Relaxed structures: CdAs2O6

A uniaxial stress strained CdAs2O6 along [0001]. Positive strain is tensile. The atoms and the rest of the lattice relaxed, so that the only stress is the imposed one.

CdAs2O6 (P-31m), +0.75% uniaxial strain along [0001], relaxed in PBEsol (VASP):
{"group": "P-31m", "cell": {"a": 4.874, "c": 4.925}, "sites": [["As", "2d", "1/3", "2/3", 0.5], ["Cd", "1a", 0, 0, 0], ["O", "6k", 0, 0.3752, 0.7106]]}

CdAs2O6 (P-31m), +0.75% uniaxial strain along [0001], relaxed in LDA (CP2K):
{"group": "P-31m", "cell": {"a": 4.844, "c": 4.861}, "sites": [["As", "2d", "1/3", "2/3", 0.5], ["Cd", "1a", 0, 0, 0], ["O", "6k", 0, 0.3763, 0.7127]]}

CdAs2O6 (P-31m), +1.5% uniaxial strain along [0001], relaxed in PBEsol (VASP):
{"group": "P-31m", "cell": {"a": 4.869, "c": 4.962}, "sites": [["As", "2d", "1/3", "2/3", 0.5], ["Cd", "1a", 0, 0, 0], ["O", "6k", 0, 0.3748, 0.7093]]}

CdAs2O6 (P-31m), +1.5% uniaxial strain along [0001], relaxed in LDA (CP2K):
{"group": "P-31m", "cell": {"a": 4.838, "c": 4.897}, "sites": [["As", "2d", "1/3", "2/3", 0.5], ["Cd", "1a", 0, 0, 0], ["O", "6k", 0, 0.3759, 0.7115]]}

CdAs2O6 (P-31m), +2.25% uniaxial strain along [0001], relaxed in PBEsol (VASP):
{"group": "P-31m", "cell": {"a": 4.863, "c": 4.999}, "sites": [["As", "2d", "1/3", "2/3", 0.5], ["Cd", "1a", 0, 0, 0], ["O", "6k", 0, 0.3744, 0.7081]]}

CdAs2O6 (P-31m), +2.25% uniaxial strain along [0001], relaxed in LDA (CP2K):
{"group": "P-31m", "cell": {"a": 4.832, "c": 4.933}, "sites": [["As", "2d", "1/3", "2/3", 0.5], ["Cd", "1a", 0, 0, 0], ["O", "6k", 0, 0.3756, 0.7103]]}

CdAs2O6 (P-31m), +2.25% uniaxial strain along [0001], other dimensions held, relaxed in PBEsol (VASP):
{"group": "P-31m", "cell": {"a": 4.88, "c": 4.999}, "sites": [["As", "2d", "1/3", "2/3", 0.5], ["Cd", "1a", 0, 0, 0], ["O", "6k", 0, 0.3749, 0.708]]}

CdAs2O6 (P-31m), +2.25% uniaxial strain along [0001], other dimensions held, relaxed in LDA (CP2K):
{"group": "P-31m", "cell": {"a": 4.85, "c": 4.933}, "sites": [["As", "2d", "1/3", "2/3", 0.5], ["Cd", "1a", 0, 0, 0], ["O", "6k", 0, 0.3759, 0.7102]]}
